Relaxed structures: InCuGa2O4

The amount of As in InCuGa2O4 was varied, by putting it in place of one O atom (next to 3 Ga and 1 In) in cells of 32 and 8 atoms. In each cell the atoms and the lattice relaxed.

InCuGa2O4 (P-6m2), relaxed in MS2 (GPAW):
{"group": "P-6m2", "cell": {"a": 2.995, "c": 12.318}, "sites": [["Cu", "1a", 0, 0, 0], ["Ga", "2i", "2/3", "1/3", 0.2337], ["In", "1d", "1/3", "2/3", 0.5], ["O", "2g", 0, 0, 0.1509], ["O", "2h", "1/3", "2/3", 0.3175]]}

InCuGa2O4 (P-6m2), relaxed in LDA (SIESTA):
{"group": "P-6m2", "cell": {"a": 2.957, "c": 12.176}, "sites": [["Cu", "1a", 0, 0, 0], ["Ga", "2i", "2/3", "1/3", 0.2325], ["In", "1d", "1/3", "2/3", 0.5], ["O", "2g", 0, 0, 0.15], ["O", "2h", "1/3", "2/3", 0.316]]}

As substituting for O (next to 3 Ga and 1 In) in InCuGa2O4 (P-6m2), 6.25% As, relaxed in PBEsol (VASP):
32
Lattice="-0.0045 3.0238 -5.1529 0.0045 3.0238 5.1529 13.2879 0 0.0108" pbc="T T T"
O 3.922 3.088 -3.616
O 9.487 3.023 -3.523
In 7.397 3.036 -2.821
Cu 0.064 2.953 -1.851
O 1.908 3.007 -1.865
O 11.502 2.986 -1.817
O 9.515 4.536 -1.005
O 3.919 1.512 -0.948
O 3.9 4.536 -0.949
As 8.329 1.512 -0.817
In 6.056 4.536 -0.297
Ga 2.826 3.026 -0.129
Ga 10.454 3.087 -0.111
In 5.547 1.512 0.549
O 1.821 1.512 0.725
O 11.417 1.512 0.681
Cu 13.273 1.512 0.687
Cu 0.054 4.536 0.797
O 1.89 4.536 0.764
O 11.5 4.536 0.767
O 3.927 2.959 1.537
O 9.492 3.024 1.63
In 7.402 3.011 2.332
Ga 3.036 4.536 2.43
Ga 2.894 1.512 2.453
Ga 10.517 1.512 2.473
Ga 10.511 4.536 2.473
O 1.913 3.04 3.288
Cu 0.068 3.094 3.302
O 11.506 3.061 3.336
Ga 2.831 3.021 5.024
Ga 10.459 2.961 5.042

As substituting for O (next to 3 Ga and 1 In) in InCuGa2O4 (P-6m2), 6.25% As, relaxed in LDA (SIESTA):
32
Lattice="-0.0162 2.9949 -5.1132 0.0162 2.9949 5.1132 13.1288 0 0.0411" pbc="T T T"
O 3.896 3.056 -3.606
O 9.335 2.997 -3.46
In 7.246 3.011 -2.728
Cu 0.061 2.912 -1.851
O 1.89 2.972 -1.868
O 11.358 2.961 -1.775
O 3.864 4.492 -0.954
O 9.365 4.492 -0.962
O 3.895 1.497 -0.949
As 8.25 1.497 -0.773
In 5.989 4.492 -0.209
Ga 2.804 2.997 -0.141
Ga 10.321 3.055 -0.079
In 5.537 1.497 0.529
O 1.811 1.497 0.712
O 11.281 1.497 0.706
Cu 13.119 1.497 0.707
Cu 0.054 4.492 0.801
O 1.873 4.492 0.752
O 11.355 4.492 0.794
O 3.912 2.934 1.508
O 9.352 2.992 1.654
Ga 2.879 1.497 2.418
In 7.262 2.978 2.385
Ga 3.02 4.492 2.399
Ga 10.383 1.497 2.484
Ga 10.368 4.492 2.49
O 1.906 3.017 3.245
O 11.374 3.028 3.339
Cu 0.078 3.078 3.262
Ga 10.337 2.935 5.034
Ga 2.821 2.993 4.973

As substituting for O (next to 3 Ga and 1 In) in InCuGa2O4 (P-6m2), 25% As, relaxed in PBEsol (VASP):
8
Lattice="0 1.516 -2.6258 0 1.516 2.6258 14.1926 0 0" pbc="T T T"
O 4.086 1.516 -0.875
In 6.373 1.516 -0.875
As 9.587 1.516 -0.875
Ga 3.104 0 0
Ga 11.604 0 0
Cu 0.253 1.516 0.875
O 2.085 1.516 0.875
O 12.582 1.516 0.875

As substituting for O (next to 3 Ga and 1 In) in InCuGa2O4 (P-6m2), 25% As, relaxed in PBE (ABINIT):
8
Lattice="0 1.5398 -2.667 0 1.5398 2.667 14.4707 0 0" pbc="T T T"
O 4.125 1.54 -0.889
In 6.448 1.54 -0.889
As 9.841 1.54 -0.889
Ga 3.14 0 0
Ga 11.866 0 0
Cu 0.264 1.54 0.889
O 2.116 1.54 0.889
O 12.848 1.54 0.889

As substituting for O (next to 3 Ga and 1 In) in InCuGa2O4 (P-6m2), 25% As, relaxed in MS2 (GPAW):
8
Lattice="0 1.518 -2.6293 0 1.518 2.6293 14.2445 0 0" pbc="T T T"
O 4.125 1.518 -0.876
In 6.395 1.518 -0.876
As 9.62 1.518 -0.876
Ga 3.124 0 0
Ga 11.622 0 0
Cu 0.252 1.518 0.876
O 2.101 1.518 0.876
O 12.618 1.518 0.876

As substituting for O (next to 3 Ga and 1 In) in InCuGa2O4 (P-6m2), 25% As, relaxed in LDA (SIESTA):
8
Lattice="0 1.5047 -2.6062 0 1.5047 2.6062 14.0846 0 0" pbc="T T T"
O 4.059 1.505 -0.869
In 6.331 1.505 -0.869
As 9.501 1.505 -0.869
Ga 3.078 0 0
Ga 11.517 0 0
Cu 0.252 1.505 0.869
O 2.068 1.505 0.869
O 12.49 1.505 0.869
